Relaxed structures: LaBi2FeO6

One point defect at a time was put into LaBi2FeO6: O vacancy (4-fold site); Bi vacancy (3-fold site). The perfect cell has 30 atoms. Its lattice was held, and the atoms relaxed.

A neutral O vacancy (4-fold site) in LaBi2FeO6 (R3), 30-atom cell, spin-polarized, relaxed in PBEsol:
29
Lattice="2.9557 -5.1195 0 2.9557 5.1195 0 0 0 14.5841" pbc="T T T"
Bi 2.863 -4.869 0.256
La 2.903 1.924 0.947
O 0.857 1.368 1.823
O 4.301 0.296 1.866
O 3.552 3.752 2.185
Bi 2.765 -1.509 2.799
Fe 2.86 -4.904 3.374
O 2.421 -3.178 4.245
O 1.83 -0.281 4.387
O 4.65 -1.132 4.473
Bi 2.78 2.051 4.757
La 2.92 -1.502 6.142
O 1.375 1.782 6.483
O 3.769 2.873 6.505
Bi 5.891 0.016 7.116
Fe 2.945 1.611 7.958
O 1.866 -0.036 8.282
O 4.781 1.206 8.698
O 2.303 3.442 8.67
Bi 3.068 -1.932 9.778
La 3.003 4.826 10.454
O 1.064 1.673 10.97
O 1.527 -1.822 11.438
O 3.883 -0.58 11.383
Bi 2.962 1.574 12.255
Fe 2.927 -1.637 13.007
O 1.734 2.864 13.647
O 2.397 0.009 13.826
O 1.835 -3.11 13.909

A neutral Bi vacancy (3-fold site) in LaBi2FeO6 (R3), 30-atom cell, spin-polarized, relaxed in PBEsol:
29
Lattice="2.9557 -5.1195 0 2.9557 5.1195 0 0 0 14.5841" pbc="T T T"
La 2.956 1.706 0.873
O 4.395 0.353 2.141
O 1.063 1.137 2.141
O 3.408 3.63 2.141
Bi 2.956 -1.706 2.667
Fe 0 0 3.03
O 2.491 -3.393 4.136
O 4.649 -1.266 4.136
O 1.727 -0.461 4.136
Bi 2.956 1.706 4.782
La 2.956 -1.706 5.896
O 3.732 0.391 6.502
O 1.428 1.692 6.502
O 3.707 3.037 6.502
Bi 0 0 7.244
Fe 2.956 1.706 7.993
O 1.804 0.313 8.86
O 4.738 1.406 8.86
O 2.325 3.4 8.86
Bi 2.956 -1.706 9.709
La 0 0 10.57
O 3.396 -3.091 11.492
O 1.537 -1.396 11.492
O 3.934 -0.633 11.492
Bi 2.956 1.706 12.275
Fe 2.956 -1.706 12.733
O 1.642 -2.72 13.652
O 4.49 -2.337 13.652
O 2.735 -0.062 13.652
